Trigonal Cs2LiOs2O6 from first principles

Cs2LiOs2O6 was built from Rb2LiOs2O6 (R-3) by replacing Rb by Cs.

Quantum ESPRESSO relaxed the cell in PBE, with GBRV 1.5 ultrasoft PBE pseudopotentials, cutoffs of 45 Ry for the orbitals and 360 Ry for the density, and Gaussian smearing of 0.1 eV. A copy was also relaxed with the machine-learned potential SevenNet-l3i5.

Computing times, on virtual CPUs of a shared server
Method | k-points | One run
PBE (Quantum ESPRESSO) | 7×7×7 | 6 min on 16 CPUs
SevenNet-l3i5 | n/a | under 1 s on 1 CPU
One run is the wall time to compute the 11-atom cell from scratch, at fixed geometry with those k-points, plus any analysis of its bands, orbitals and charges, which differs between methods.

An atom moved by 2.4 Å as the cell relaxed, so its bonds may not be those that it was built with. The cell's proportions changed by 89% as it relaxed. A machine-learned potential finds that this structure, once disturbed, distorts and gains at least 26 meV per atom. The density of states is a broadened average over interpolated bands, and can be 20% or more from the value at the Fermi level itself. PBE often misses the gap of magnetic compounds like this one. The spins were started parallel, and another order may lie lower.

The crystal is trigonal (R-3). Its primitive cell in extended XYZ format, in Å:
11
Lattice="-2.6828 4.6468 0 2.6828 4.6468 0 -2.6828 -1.5489 -11.8642" pbc="T T T"
Li 0 0 0
O -1.684 2.917 -1.029
O -1.684 6.377 -1.029
O 0.685 4.647 -1.029
O -0.999 4.828 -10.835
O -3.368 3.098 -10.835
O -0.999 1.368 -10.835
Cs 0 3.098 -8.712
Cs -2.683 4.647 -3.152
Os 0 3.098 0
Os -2.683 4.647 -11.864

Property | Method and value
Formation energy (eV/atom) | PBE gives −1.212, SevenNet-l3i5 gives −1.224
Spin moment per atom (μB) | PBE gives 0.05
Volume per atom (Å³) | PBE gives 26.89, SevenNet-l3i5 gives 26.81
Density of states within 0.4 eV of E_F (states/eV per atom) | PBE gives 0.66

It has no band gap in PBE, and the states at the Fermi level are mainly Os d and O p.

At 0 K, SevenNet-l3i5 finds almost no stiffness against one strain.